Crystal record: FeRhPdNi (Pmmm)

FeRhPdNi was modelled from FePtPdNi (Pmmm; itself made from Ni3Fe by substitution) by replacing Pt by Rh.

Quantum ESPRESSO relaxed the cell in PBEsol, with GBRV 1.5 ultrasoft PBEsol pseudopotentials, cutoffs of 45 Ry for the orbitals and 360 Ry for the density, and Gaussian smearing of 0.1 eV. That geometry also served for LAK (VASP). A copy was also relaxed with the machine-learned potential SevenNet-0.

Computing times, on virtual CPUs of a shared server
Method | k-points | One run
PBEsol (Quantum ESPRESSO) | 10×10×11 | 2.1 min on 8 CPUs
LAK (VASP) | 10×10×11 | not given
SevenNet-0 | n/a | under 1 s on 1 CPU
One run is the wall time to compute the 4-atom cell from scratch, at fixed geometry with those k-points, plus any analysis of its bands, orbitals and charges, which differs between methods.

The density of states is a broadened average over interpolated bands, and can be 20% or more from the value at the Fermi level itself. The Fermi velocity is from interpolated bands, which at times puts it 10 to 20% too low. Bulk FeRhPdNi was computed with parallel spins. At its relaxed geometry under PBEsol, one antiparallel start ends about 30 meV per magnetic atom higher, and no other order was tried.

{"space_group": "Pmmm (No. 47)", "abc_angstrom": [3.578, 3.726, 3.813], "angles": [90, 90, 90], "sites": [["Fe", "1a", 0, 0, 0], ["Ni", "1g", 0, 0.5, 0.5], ["Pd", "1d", 0.5, 0, 0.5], ["Rh", "1f", 0.5, 0.5, 0]]}

Property | Method and value
Formation energy (eV/atom) | PBEsol gives −0.030, SevenNet-0 gives −0.015
Spin moment per atom (μB) | PBEsol gives 1.22, LAK gives 1.34
Volume per atom (Å³) | PBEsol gives 12.71, SevenNet-0 gives 13.34
Bulk modulus (GPa) | SevenNet-0 gives 164
Density of states at E_F (states/eV per atom) | PBEsol gives 0.76, LAK gives 0.40
Mean Fermi velocity (10⁵ m/s) | PBEsol gives 3.6, LAK gives 5.6

It has no band gap in PBEsol.

At 0 K, SevenNet-0 finds it unstable, with imaginary vibration in a supercell of 32 atoms (down to 36i cm⁻¹).